Relaxed structures: Ta2Nb2VN5

In Ta2Nb2VN5, every Ta atom was replaced by Ti, Zr or Hf. Each began in the structure of Ta2Nb2VN5, and the atoms and the lattice relaxed within its symmetry.

Ta2Nb2VN5 (P3m1), relaxed in PBEsol (our DFT code):
{"group": "P3m1", "cell": {"a": 2.897, "c": 14.081}, "sites": [["N", "1c", "2/3", "1/3", 0.1994], ["N", "1c", "2/3", "1/3", 0.4047], ["N", "1c", "2/3", "1/3", 0.6079], ["N", "1c", "2/3", "1/3", 0.7913], ["N", "1c", "2/3", "1/3", 0.9965], ["Nb", "1a", 0, 0, 0.3021], ["Nb", "1a", 0, 0, 0.8934], ["Ta", "1a", 0, 0, 0.0978], ["Ta", "1a", 0, 0, 0.5066], ["V", "1a", 0, 0, 0.7002]]}

Ta2Nb2VN5 (P3m1), relaxed in MS-PBEl (VASP):
{"group": "P3m1", "cell": {"a": 2.913, "c": 14.171}, "sites": [["N", "1c", "2/3", "1/3", 0.1994], ["N", "1c", "2/3", "1/3", 0.4045], ["N", "1c", "2/3", "1/3", 0.6073], ["N", "1c", "2/3", "1/3", 0.792], ["N", "1c", "2/3", "1/3", 0.9967], ["Nb", "1a", 0, 0, 0.302], ["Nb", "1a", 0, 0, 0.8937], ["Ta", "1a", 0, 0, 0.0979], ["Ta", "1a", 0, 0, 0.5064], ["V", "1a", 0, 0, 0.7002]]}

Ti2Nb2VN5 (P3m1), relaxed in PBEsol (our DFT code):
{"group": "P3m1", "cell": {"a": 2.871, "c": 13.669}, "sites": [["N", "1c", "2/3", "1/3", 0.1984], ["N", "1c", "2/3", "1/3", 0.4057], ["N", "1c", "2/3", "1/3", 0.6048], ["N", "1c", "2/3", "1/3", 0.7911], ["N", "1c", "2/3", "1/3", 0], ["Nb", "1a", 0, 0, 0.302], ["Nb", "1a", 0, 0, 0.8968], ["Ti", "1a", 0, 0, 0.0995], ["Ti", "1a", 0, 0, 0.5049], ["V", "1a", 0, 0, 0.6968]]}

Ti2Nb2VN5 (P3m1), relaxed in MS-PBEl (VASP):
{"group": "P3m1", "cell": {"a": 2.896, "c": 13.785}, "sites": [["N", "1c", "2/3", "1/3", 0.1987], ["N", "1c", "2/3", "1/3", 0.4051], ["N", "1c", "2/3", "1/3", 0.6048], ["N", "1c", "2/3", "1/3", 0.7921], ["N", "1c", "2/3", "1/3", 0.9995], ["Nb", "1a", 0, 0, 0.3019], ["Nb", "1a", 0, 0, 0.8968], ["Ti", "1a", 0, 0, 0.0994], ["Ti", "1a", 0, 0, 0.5046], ["V", "1a", 0, 0, 0.6971]]}

Zr2Nb2VN5 (P3m1), relaxed in PBEsol (our DFT code):
{"group": "P3m1", "cell": {"a": 2.959, "c": 14.151}, "sites": [["N", "1c", "2/3", "1/3", 0.2044], ["N", "1c", "2/3", "1/3", 0.3995], ["N", "1c", "2/3", "1/3", 0.6137], ["N", "1c", "2/3", "1/3", 0.7926], ["N", "1c", "2/3", "1/3", 0.9899], ["Nb", "1a", 0, 0, 0.3019], ["Nb", "1a", 0, 0, 0.8927], ["V", "1a", 0, 0, 0.7011], ["Zr", "1a", 0, 0, 0.0975], ["Zr", "1a", 0, 0, 0.5066]]}

Zr2Nb2VN5 (P3m1), relaxed in MS-PBEl (VASP):
{"group": "P3m1", "cell": {"a": 2.982, "c": 14.251}, "sites": [["N", "1c", "2/3", "1/3", 0.2044], ["N", "1c", "2/3", "1/3", 0.3992], ["N", "1c", "2/3", "1/3", 0.6133], ["N", "1c", "2/3", "1/3", 0.7934], ["N", "1c", "2/3", "1/3", 0.9899], ["Nb", "1a", 0, 0, 0.3018], ["Nb", "1a", 0, 0, 0.8929], ["V", "1a", 0, 0, 0.7013], ["Zr", "1a", 0, 0, 0.0975], ["Zr", "1a", 0, 0, 0.5063]]}

Hf2Nb2VN5 (P3m1), relaxed in PBEsol (our DFT code):
{"group": "P3m1", "cell": {"a": 2.947, "c": 14.103}, "sites": [["Hf", "1a", 0, 0, 0.0977], ["Hf", "1a", 0, 0, 0.5065], ["N", "1c", "2/3", "1/3", 0.203], ["N", "1c", "2/3", "1/3", 0.401], ["N", "1c", "2/3", "1/3", 0.6119], ["N", "1c", "2/3", "1/3", 0.7923], ["N", "1c", "2/3", "1/3", 0.9918], ["Nb", "1a", 0, 0, 0.3019], ["Nb", "1a", 0, 0, 0.893], ["V", "1a", 0, 0, 0.7009]]}

Hf2Nb2VN5 (P3m1), relaxed in MS-PBEl (VASP):
{"group": "P3m1", "cell": {"a": 2.963, "c": 14.171}, "sites": [["Hf", "1a", 0, 0, 0.0978], ["Hf", "1a", 0, 0, 0.5062], ["N", "1c", "2/3", "1/3", 0.2024], ["N", "1c", "2/3", "1/3", 0.4013], ["N", "1c", "2/3", "1/3", 0.6107], ["N", "1c", "2/3", "1/3", 0.793], ["N", "1c", "2/3", "1/3", 0.9926], ["Nb", "1a", 0, 0, 0.3018], ["Nb", "1a", 0, 0, 0.8934], ["V", "1a", 0, 0, 0.7008]]}

Zr2Nb2VN5 (P3m1), held on the lattice of Ta2Nb2VN5, relaxed in r2SCAN (our DFT code):
{"group": "P3m1", "cell": {"a": 2.912, "c": 14.16}, "sites": [["N", "1c", "2/3", "1/3", 0.2042], ["N", "1c", "2/3", "1/3", 0.3999], ["N", "1c", "2/3", "1/3", 0.6142], ["N", "1c", "2/3", "1/3", 0.7918], ["N", "1c", "2/3", "1/3", 0.9899], ["Nb", "1a", 0, 0, 0.302], ["Nb", "1a", 0, 0, 0.8925], ["V", "1a", 0, 0, 0.7011], ["Zr", "1a", 0, 0, 0.0974], ["Zr", "1a", 0, 0, 0.5068]]}

Zr2Nb2VN5 (P3m1), held on the lattice of Ta2Nb2VN5, relaxed in PBEsol (our DFT code):
{"group": "P3m1", "cell": {"a": 2.897, "c": 14.081}, "sites": [["N", "1c", "2/3", "1/3", 0.2043], ["N", "1c", "2/3", "1/3", 0.3998], ["N", "1c", "2/3", "1/3", 0.6143], ["N", "1c", "2/3", "1/3", 0.7918], ["N", "1c", "2/3", "1/3", 0.9899], ["Nb", "1a", 0, 0, 0.302], ["Nb", "1a", 0, 0, 0.8925], ["V", "1a", 0, 0, 0.7012], ["Zr", "1a", 0, 0, 0.0974], ["Zr", "1a", 0, 0, 0.5067]]}

Zr2Nb2VN5 (P3m1), held on the lattice of Ta2Nb2VN5, relaxed in MS-PBEl (VASP):
{"group": "P3m1", "cell": {"a": 2.913, "c": 14.171}, "sites": [["N", "1c", "2/3", "1/3", 0.2043], ["N", "1c", "2/3", "1/3", 0.3994], ["N", "1c", "2/3", "1/3", 0.614], ["N", "1c", "2/3", "1/3", 0.7926], ["N", "1c", "2/3", "1/3", 0.9898], ["Nb", "1a", 0, 0, 0.3018], ["Nb", "1a", 0, 0, 0.8927], ["V", "1a", 0, 0, 0.7015], ["Zr", "1a", 0, 0, 0.0974], ["Zr", "1a", 0, 0, 0.5065]]}
